Crystal record: Ru3Rh2 (C2/m)

The starting structure is that of Ru (P6_3/mmc), with 2/5 of the Ru replaced by Rh in one ordered arrangement.

Method
PBE: plane-wave DFT (VASP), gave the structure
SevenNet-l3i5: machine-learned potential, relaxed for itself

Computing times, on virtual CPUs of a shared server
Method | k-points | One run
PBE (VASP) | 11×5×11 | 3.3 min on 8 CPUs
SevenNet-l3i5 | n/a | under 1 s on 1 CPU
One run is the wall time to compute the 10-atom cell from scratch, at fixed geometry with those k-points, plus any analysis of its bands, orbitals and charges, which differs between methods.

The density of states is a broadened average over interpolated bands, and can be 20% or more from the value at the Fermi level itself. The k-mesh alone can make changes of about 3% in the density of states, so its trend here is hardly resolved.

Structure
The crystal is monoclinic (C2/m). Its primitive cell in extended XYZ format, in Å:
10
Lattice="0 2.7201 0 6.3913 0 -0.0002 -2.3165 -1.3601 -7.9763" pbc="T T T"
Ru 4.799 0 -2.921
Ru 2.783 1.36 -1.845
Ru 4.467 0 -0.264
Ru -0.393 1.36 -7.713
Ru 1.292 0 -6.132
Ru -0.724 1.36 -5.055
Rh 3.059 1.36 -4.503
Rh 1.016 0 -3.473
Rh 0.126 1.36 -1.32
Rh 3.949 0 -6.656

Properties
Method | Formation energy (eV/atom) | Volume per atom (Å³) | Bulk modulus (GPa) | Density of states at E_F (states/eV per atom)
PBE | 0.003 | 13.87 | n/a | 1.04
SevenNet-l3i5 | 0.003 | 14.01 | 277 | n/a

It has no band gap in PBE, and the states at the Fermi level are mainly Ru d and Rh d.

Stability
At 0 K, SevenNet-l3i5 finds no imaginary vibration in a supercell of 80 atoms.